Crystal record: In7P3As3Sb (R3m)

This crystal was derived from Ga7P3As3Sb (R3m; itself made from GaP by substitution) by replacing Ga by In.

Our DFT code relaxed the cell in r2SCAN, with our DFT code's soft PAW datasets, plane waves to 500 eV, Gaussian smearing of 0.02 eV. A copy was also relaxed with PBEsol (our DFT code).

Computing times, on virtual CPUs of a shared Intel Xeon server
Method | k-points | One run
r2SCAN (our DFT code) | 6×6×6 | 3.5 min on 2 CPUs
PBEsol (our DFT code) | 6×6×6 | 91 s on 2 CPUs
TM (VASP) | 6×6×6 | not given
HSE06 (our DFT code) | 4×4×4 | 2.1 min on 6 CPUs
HISS+SOC (our DFT code) | 4×4×4 | 6.1 min on 16 CPUs
One run is the wall time to compute the 14-atom cell from scratch, at fixed geometry with those k-points, plus any analysis of its bands, orbitals and charges, which differs between methods.

The formation energy's elemental references include orthorhombic P. For the thermal conductivity, force constants were fitted to randomly displaced supercells, with k-meshes of their own, for the phonons' Boltzmann equation with three-phonon, four-phonon and isotope scattering. The crystal is perfect, ordered and at its 0 K volume, and conduction and scattering by electrons are left out. With r2SCAN or PBEsol, half of about 90 measured crystals came within a fifth and nine in ten within a factor of 2, not counting the softest and most anharmonic, for which no value is given. Where a gap was too narrow for Born charges, long-range dipole forces are left out, which in tests changed a value by up to about 10%. A random alloy can conduct several times less than an ordered one, and tens of times less if its masses differ widely. A learned potential lacks long-range dipole forces, and is typically 10 to 25% from DFT.

The crystal is trigonal, R3m (No. 160, hexagonal axes), with a = 4.302 Å, c = 73.924 Å. Its sites are P 3a (0, 0, 0.1815), 3a (0, 0, 0.6080), 3a (0, 0, 0.3201); In 3a (0, 0, 0.9974), 3a (0, 0, 0.7119), 3a (0, 0, 0.4264), 3a (0, 0, 0.1470), 3a (0, 0, 0.8589), 3a (0, 0, 0.5734), 3a (0, 0, 0.2854); As 3a (0, 0, 0.0332), 3a (0, 0, 0.7477), 3a (0, 0, 0.8946); Sb 3a (0, 0, 0.4646).

At 0 K, r2SCAN finds no imaginary vibration at the zone centre.

Property | Method and value
Formation energy (eV/atom) | r2SCAN gives −0.335, PBEsol gives −0.157
Volume per atom (Å³) | r2SCAN gives 28.20, PBEsol gives 27.84
Mean lattice thermal conductivity at 300 K (W/(m K)) | r2SCAN gives 13.3, PBEsol gives 9.5
Bulk modulus (GPa) | PBEsol gives 57

It has no band gap in r2SCAN.